Relaxed structures: Ca2MgCu3As4

In Ca2MgCu3As4, one Cu atom in 12 (4-fold site) was replaced by Ni, Zn or Au. All runs used one cell of 40 atoms, in which the atoms and the lattice relaxed.

Ca2MgCu3As4 (P-4m2), relaxed in r2SCAN:
{"group": "P-4m2", "cell": {"a": 4.243, "c": 10.371}, "sites": [["As", "1c", 0.5, 0.5, 0.5], ["As", "1d", 0, 0, 0.5], ["As", "2g", 0, 0.5, 0.8539], ["Ca", "2g", 0, 0.5, 0.267], ["Cu", "1b", 0.5, 0.5, 0], ["Cu", "2g", 0, 0.5, 0.624], ["Mg", "1a", 0, 0, 0]]}

Ca2MgCu3As4 (P-4m2), relaxed in PBEsol:
{"group": "P-4m2", "cell": {"a": 4.204, "c": 10.333}, "sites": [["As", "1c", 0.5, 0.5, 0.5], ["As", "1d", 0, 0, 0.5], ["As", "2g", 0, 0.5, 0.8533], ["Ca", "2g", 0, 0.5, 0.2657], ["Cu", "1b", 0.5, 0.5, 0], ["Cu", "2g", 0, 0.5, 0.625], ["Mg", "1a", 0, 0, 0]]}

Ca2MgCu3As4 (P-4m2), relaxed in HSE06:
{"group": "P-4m2", "cell": {"a": 4.239, "c": 10.522}, "sites": [["As", "1c", 0.5, 0.5, 0.5], ["As", "1d", 0, 0, 0.5], ["As", "2g", 0, 0.5, 0.8544], ["Ca", "2g", 0, 0.5, 0.2663], ["Cu", "1b", 0.5, 0.5, 0], ["Cu", "2g", 0, 0.5, 0.6275], ["Mg", "1a", 0, 0, 0]]}

Ni substituting for Cu (4-fold site) in Ca2MgCu3As4 (P-4m2), 1 in 12, relaxed in r2SCAN:
{"group": "I-4m2", "cell": {"a": 8.44, "c": 20.802}, "sites": [["As", "2c", 0, 0.5, 0.25], ["As", "2d", 0, 0.5, 0.75], ["As", "4e", 0, 0, 0.2508], ["As", "8h", 0.2488, 0.2512, 0.75], ["As", "8i", 0, 0.2454, 0.0736], ["As", "8i", 0, 0.2511, 0.572], ["Ca", "8i", 0, 0.2476, 0.8688], ["Ca", "8i", 0, 0.2508, 0.3682], ["Cu", "2b", 0, 0, 0.5], ["Cu", "4f", 0, 0.5, 0.0026], ["Cu", "8i", 0, 0.2496, 0.1878], ["Cu", "8i", 0, 0.251, 0.6865], ["Mg", "8g", 0.2461, 0.2461, 0], ["Ni", "2a", 0, 0, 0]]}

Ni substituting for Cu (4-fold site) in Ca2MgCu3As4 (P-4m2), 1 in 12, relaxed in PBEsol:
{"group": "I-4m2", "cell": {"a": 8.361, "c": 20.74}, "sites": [["As", "2c", 0, 0.5, 0.25], ["As", "2d", 0, 0.5, 0.75], ["As", "4e", 0, 0, 0.2509], ["As", "8h", 0.2488, 0.2512, 0.75], ["As", "8i", 0, 0.2451, 0.074], ["As", "8i", 0, 0.2512, 0.5722], ["Ca", "8i", 0, 0.2475, 0.8694], ["Ca", "8i", 0, 0.2512, 0.369], ["Cu", "2b", 0, 0, 0.5], ["Cu", "4f", 0, 0.5, 0.0025], ["Cu", "8i", 0, 0.2495, 0.1873], ["Cu", "8i", 0, 0.251, 0.6858], ["Mg", "8g", 0.2459, 0.2459, 0], ["Ni", "2a", 0, 0, 0]]}

Ni substituting for Cu (4-fold site) in Ca2MgCu3As4 (P-4m2), 1 in 12, relaxed in HSE06:
{"group": "I-4m2", "cell": {"a": 8.412, "c": 21.158}, "sites": [["As", "2c", 0, 0.5, 0.25], ["As", "2d", 0, 0.5, 0.75], ["As", "4e", 0, 0, 0.2511], ["As", "8h", 0.2482, 0.2518, 0.75], ["As", "8i", 0, 0.2459, 0.074], ["As", "8i", 0, 0.2515, 0.5714], ["Ca", "8i", 0, 0.2463, 0.8704], ["Ca", "8i", 0, 0.2513, 0.3698], ["Cu", "2b", 0, 0, 0.5], ["Cu", "4f", 0, 0.5, 0.0028], ["Cu", "8i", 0, 0.2496, 0.1864], ["Cu", "8i", 0, 0.2515, 0.6842], ["Mg", "8g", 0.2442, 0.2442, 0], ["Ni", "2a", 0, 0, 0]]}

Zn substituting for Cu (4-fold site) in Ca2MgCu3As4 (P-4m2), 1 in 12, relaxed in r2SCAN:
{"group": "I-4m2", "cell": {"a": 8.58, "c": 20.555}, "sites": [["As", "2c", 0, 0.5, 0.25], ["As", "2d", 0, 0.5, 0.75], ["As", "4e", 0, 0, 0.2479], ["As", "8h", 0.2479, 0.2521, 0.25], ["As", "8i", 0, 0.2482, 0.5746], ["As", "8i", 0, 0.2523, 0.0713], ["Ca", "8i", 0, 0.2457, 0.3627], ["Ca", "8i", 0, 0.2559, 0.8621], ["Cu", "2b", 0, 0, 0.5], ["Cu", "4f", 0, 0.5, 0.5045], ["Cu", "8i", 0, 0.2482, 0.691], ["Cu", "8i", 0, 0.2506, 0.1879], ["Mg", "8g", 0.2443, 0.2443, 0.5], ["Zn", "2a", 0, 0, 0]]}

Zn substituting for Cu (4-fold site) in Ca2MgCu3As4 (P-4m2), 1 in 12, relaxed in PBEsol:
{"group": "I-4m2", "cell": {"a": 8.5, "c": 20.487}, "sites": [["As", "2c", 0, 0.5, 0.25], ["As", "2d", 0, 0.5, 0.75], ["As", "4e", 0, 0, 0.2479], ["As", "8h", 0.2479, 0.2521, 0.25], ["As", "8i", 0, 0.2481, 0.5751], ["As", "8i", 0, 0.2536, 0.0717], ["Ca", "8i", 0, 0.2458, 0.3635], ["Ca", "8i", 0, 0.2557, 0.8629], ["Cu", "2b", 0, 0, 0.5], ["Cu", "4f", 0, 0.5, 0.5042], ["Cu", "8i", 0, 0.2482, 0.6905], ["Cu", "8i", 0, 0.2508, 0.1873], ["Mg", "8g", 0.2443, 0.2443, 0.5], ["Zn", "2a", 0, 0, 0]]}

Zn substituting for Cu (4-fold site) in Ca2MgCu3As4 (P-4m2), 1 in 12, relaxed in HSE06:
{"group": "I-4m2", "cell": {"a": 8.58, "c": 20.832}, "sites": [["As", "2c", 0, 0.5, 0.25], ["As", "2d", 0, 0.5, 0.75], ["As", "4e", 0, 0, 0.248], ["As", "8h", 0.2475, 0.2525, 0.25], ["As", "8i", 0, 0.2479, 0.5745], ["As", "8i", 0, 0.2516, 0.0708], ["Ca", "8i", 0, 0.2453, 0.3627], ["Ca", "8i", 0, 0.256, 0.862], ["Cu", "2b", 0, 0, 0.5], ["Cu", "4f", 0, 0.5, 0.5045], ["Cu", "8i", 0, 0.2482, 0.6894], ["Cu", "8i", 0, 0.2503, 0.1859], ["Mg", "8g", 0.2441, 0.2441, 0.5], ["Zn", "2a", 0, 0, 0]]}

Au substituting for Cu (4-fold site) in Ca2MgCu3As4 (P-4m2), 1 in 12, relaxed in r2SCAN:
{"group": "I-4m2", "cell": {"a": 8.506, "c": 20.816}, "sites": [["As", "2c", 0, 0.5, 0.25], ["As", "2d", 0, 0.5, 0.75], ["As", "4e", 0, 0, 0.2505], ["As", "8h", 0.2487, 0.2513, 0.75], ["As", "8i", 0, 0.2506, 0.5728], ["As", "8i", 0, 0.2639, 0.0756], ["Au", "2a", 0, 0, 0], ["Ca", "8i", 0, 0.2475, 0.366], ["Ca", "8i", 0, 0.2483, 0.8667], ["Cu", "2b", 0, 0, 0.5], ["Cu", "4f", 0, 0.5, 0.5012], ["Cu", "8i", 0, 0.2496, 0.1896], ["Cu", "8i", 0, 0.2513, 0.6876], ["Mg", "8g", 0.2485, 0.2485, 0]]}

Au substituting for Cu (4-fold site) in Ca2MgCu3As4 (P-4m2), 1 in 12, relaxed in PBEsol:
{"group": "I-4m2", "cell": {"a": 8.429, "c": 20.735}, "sites": [["As", "2c", 0, 0.5, 0.25], ["As", "2d", 0, 0.5, 0.75], ["As", "4e", 0, 0, 0.2505], ["As", "8h", 0.2487, 0.2513, 0.75], ["As", "8i", 0, 0.2505, 0.5731], ["As", "8i", 0, 0.2645, 0.0758], ["Au", "2a", 0, 0, 0], ["Ca", "8i", 0, 0.2472, 0.3665], ["Ca", "8i", 0, 0.2482, 0.8672], ["Cu", "2b", 0, 0, 0.5], ["Cu", "4f", 0, 0.5, 0.5015], ["Cu", "8i", 0, 0.2494, 0.189], ["Cu", "8i", 0, 0.2513, 0.6871], ["Mg", "8g", 0.2485, 0.2485, 0]]}

Au substituting for Cu (4-fold site) in Ca2MgCu3As4 (P-4m2), 1 in 12, relaxed in HSE06:
{"group": "I-4m2", "cell": {"a": 8.495, "c": 21.103}, "sites": [["As", "2c", 0, 0.5, 0.25], ["As", "2d", 0, 0.5, 0.75], ["As", "4e", 0, 0, 0.2504], ["As", "8h", 0.2488, 0.2512, 0.75], ["As", "8i", 0, 0.2505, 0.5726], ["As", "8i", 0, 0.2623, 0.075], ["Au", "2a", 0, 0, 0], ["Ca", "8i", 0, 0.2477, 0.3663], ["Ca", "8i", 0, 0.2483, 0.8671], ["Cu", "2b", 0, 0, 0.5], ["Cu", "4f", 0, 0.5, 0.5014], ["Cu", "8i", 0, 0.2493, 0.1876], ["Cu", "8i", 0, 0.2514, 0.6859], ["Mg", "8g", 0.249, 0.249, 0]]}
